Orthorhombic Mn3Ni3Sn2 from first principles

The starting structure is that of Mn3Sn (P6_3/mmc), with half of the Mn replaced by Ni in one ordered arrangement.

Structure relaxed by PBEsol in the program VASP. Relaxed separately: the machine-learned potential SevenNet-l3i5.

Computing times, on virtual CPUs of a shared server
Method | k-points | One run
PBEsol (VASP) | 9×8×8 | 2.9 min on 8 CPUs
SevenNet-l3i5 | n/a | under 1 s on 1 CPU
One run is the wall time to compute the 8-atom cell from scratch, at fixed geometry with those k-points, plus any analysis of its bands, orbitals and charges, which differs between methods.

The density of states is a broadened average over interpolated bands, and can be 20% or more from the value at the Fermi level itself. The formation energy's elemental references include antiferromagnetic fcc Mn. The spins were started parallel, and another order may lie lower.

The crystal is orthorhombic (Amm2). Its primitive cell in JSON:
{"lattice_angstrom": [[0.0, 4.2011, 0.0], [-2.6683, 0.0, 4.6678], [2.6683, 0.0, 4.6678]], "species": ["Mn", "Mn", "Mn", "Ni", "Ni", "Ni", "Sn", "Sn"], "fractional": [[0.0, 0.8501, 0.8501], [0.5, 0.696, 0.1475], [0.5, 0.1475, 0.696], [0.0, 0.3192, 0.8346], [0.0, 0.8346, 0.3192], [0.5, 0.1612, 0.1612], [0.5, 0.6645, 0.6645], [0.0, 0.3269, 0.3269]]}

Property | PBEsol | SevenNet-l3i5
Formation energy (eV/atom) | −0.026 | −0.063
Spin moment per atom (μB) | 0.88 | n/a
Volume per atom (Å³) | 13.08 | 13.71
Bulk modulus (GPa) | n/a | 135
Density of states at E_F (states/eV per atom) | 0.88 | n/a

It has no band gap in PBEsol, and the states at the Fermi level are mainly Mn d and Ni d.

At 0 K, SevenNet-l3i5 finds no imaginary vibration in a supercell of 64 atoms.